Relaxed structures: SrCa3Pb12

One point defect at a time was put into SrCa3Pb12: Pb vacancy; N interstitial. The perfect cell has 32 atoms. Its lattice was held, and the atoms relaxed.

SrCa3Pb12 (Im-3m), relaxed in PBE (VASP):
{"group": "Im-3m", "cell": {"a": 9.966}, "sites": [["Ca", "6b", 0, 0, 0.5], ["Pb", "24h", 0, 0.2527, 0.2527], ["Sr", "2a", 0, 0, 0]]}

A neutral Pb vacancy in SrCa3Pb12 (Im-3m), 32-atom cell, relaxed in PBE (VASP):
{"group": "Amm2", "cell": {"a": 9.966, "b": 14.094, "c": 14.094}, "sites": [["Ca", "2a", 0, 0, 0.0001], ["Ca", "2b", 0.5, 0, 0.505], ["Ca", "4d", 0, 0.2495, 0.249], ["Ca", "4e", 0.5, 0.2474, 0.7511], ["Pb", "2a", 0, 0, 0.2471], ["Pb", "2a", 0, 0, 0.7524], ["Pb", "2b", 0.5, 0, 0.2523], ["Pb", "4d", 0, 0.2473, 0.9987], ["Pb", "4e", 0.5, 0.2468, 0.5011], ["Pb", "8f", 0.2471, 0.125, 0.8716], ["Pb", "8f", 0.2489, 0.1271, 0.1255], ["Pb", "8f", 0.2538, 0.1269, 0.3745], ["Pb", "8f", 0.2538, 0.1252, 0.6289], ["Sr", "2a", 0, 0, 0.5003], ["Sr", "2b", 0.5, 0, 0.9941]]}

A neutral N interstitial in SrCa3Pb12 (Im-3m), 32-atom cell, relaxed in PBE (VASP):
{"group": "R-3m", "cell": {"a": 14.094, "c": 17.262}, "sites": [["Ca", "18h", 0.005, 0.5025, 0.2501], ["N", "3a", 0, 0, 0], ["Pb", "18h", 0.0842, 0.1684, 0.4175], ["Pb", "18h", 0.0857, 0.1715, 0.9208], ["Pb", "36i", 0.0048, 0.2547, 0.2503], ["Sr", "6c", 0, 0, 0.2489]]}
